Trigonal HfZr3P4 from first principles

HfZr3P4 was built from HfZr3P4 (P3m1) by rearranging the Zr and Hf atoms into a pattern of space group P-3m1.

Method
The geometry is from r2SCAN (VASP, 450 eV cutoff) under symmetry constraints. Values from PBEsol (Quantum ESPRESSO) and the machine-learned potential PET-OMAD-S follow a separate relaxation.

Computing times, on virtual CPUs of a shared Intel Xeon server
Method | k-points | One run
r2SCAN (VASP) | 11×11×2 | not given
r2SCAN (GPAW) | 11×11×2 | 6.4 min on 8 CPUs
PBEsol (Quantum ESPRESSO) | 11×11×2 | not given
PET-OMAD-S | n/a | under 1 s on 1 CPU
One run is the wall time to compute the 16-atom cell from scratch, at fixed geometry with those k-points, plus any analysis of its bands, orbitals and charges, which differs between methods.

The formation energy's elemental references include orthorhombic P. The density of states is a broadened average over interpolated bands, and can be 20% or more from the value at the Fermi level itself. The k-mesh alone can make changes of about 3% in the density of states, so its trend here is hardly resolved.

Structure
data_HfZr3P4
_symmetry_space_group_name_H-M 'P-3m1'
_symmetry_Int_Tables_number 164
_cell_length_a 3.697
_cell_length_b 3.697
_cell_length_c 25.007
_cell_angle_alpha 90
_cell_angle_beta 90
_cell_angle_gamma 120
loop_
_atom_site_label
_atom_site_fract_x
_atom_site_fract_y
_atom_site_fract_z
P1 0.3333 0.6667 0.1259
P2 0.6667 0.3333 0.3739
P3 0 0 0
P4 0 0 0.5
P5 0 0 0.2521
Zr1 0.6667 0.3333 0.0584
Zr2 0.3333 0.6667 0.442
Zr3 0.6667 0.3333 0.1931
Hf1 0.3333 0.6667 0.3088

Properties
Property | r2SCAN | PBEsol | PET-OMAD-S
Formation energy (eV/atom) | −1.531 | −1.463 | −1.453
Volume per atom (Å³) | 18.50 | 17.97 | 17.97
Bulk modulus (GPa) | n/a | n/a | 139
Density of states within 0.4 eV of E_F (states/eV per atom) | 0.30 | 0.29 | n/a

It has no band gap in r2SCAN, and the states at the Fermi level are mainly Zr d.

Stability
At 0 K, PET-OMAD-S finds no imaginary vibration in a supercell of 64 atoms.